Zr2Ta2Pt4SiGe3 (P1)

Zr2Ta2Pt4SiGe3 was built from ZrPtSi (Pnma) by replacing 75% of the Si by Ge in an ordered pattern, then making a 2 + 2 superlattice of Zr and Ta (010) planes (on the ordered crystal's own axes).

We optimised the atoms and lattice with plane-wave r2SCAN in VASP. For comparison we relaxed it with the machine-learned potential PET-OMAD-S.

Computing times, on virtual CPUs of a shared Intel Xeon server
Method | k-points | One run
r2SCAN (VASP) | 5×4×4 | not given
r2SCAN (GPAW) | 5×4×4 | 23 min on 8 CPUs
PET-OMAD-S | n/a | under 1 s on 1 CPU
One run is the wall time to compute the 24-atom cell from scratch, at fixed geometry with those k-points, plus any analysis of its bands, orbitals and charges, which differs between methods.

The density of states is a broadened average over interpolated bands, and can be 20% or more from the value at the Fermi level itself.

The crystal is triclinic (P1). Its primitive cell in extended XYZ format, in Å:
24
Lattice="0.0216 -6.5522 0.0042 -7.5742 -0.019 0.0015 0.0015 0.0051 -7.8731" pbc="T T T"
Ge -2.859 -1.587 -4.869
Ge -2.83 -1.56 -1.038
Ge -4.742 -5.003 -6.827
Ge -4.714 -4.976 -3.001
Ge -6.608 -1.725 -6.836
Ge -6.656 -1.69 -2.995
Si -0.871 -4.858 -4.874
Si -0.919 -4.831 -1.03
Ta -5.112 -3.093 -4.92
Ta -2.443 -3.481 -2.947
Ta -1.31 -0.169 -2.949
Ta -6.254 -6.354 -4.913
Zr -5.134 -3.117 -0.985
Zr -2.432 -3.458 -6.882
Zr -1.329 -0.174 -6.884
Zr -6.211 -6.388 -0.986
Pt -0.502 -2.37 -4.91
Pt -0.471 -2.353 -0.991
Pt -7.171 -4.312 -6.887
Pt -7.138 -4.279 -2.95
Pt -4.235 -0.985 -6.883
Pt -4.29 -0.974 -2.96
Pt -3.163 -5.531 -4.905
Pt -3.218 -5.523 -0.986

Formation energy (eV/atom): r2SCAN gives −0.811, PET-OMAD-S gives −0.830
Volume per atom (Å³): r2SCAN gives 16.28, PET-OMAD-S gives 15.99
Bulk modulus (GPa): PET-OMAD-S gives 189
Density of states within 0.4 eV of E_F (states/eV per atom): r2SCAN gives 0.46

It has no band gap in r2SCAN, and the states at the Fermi level are mainly Pt d, Ta d and Zr d.

At 0 K, PET-OMAD-S finds no imaginary vibration in a supercell of 48 atoms.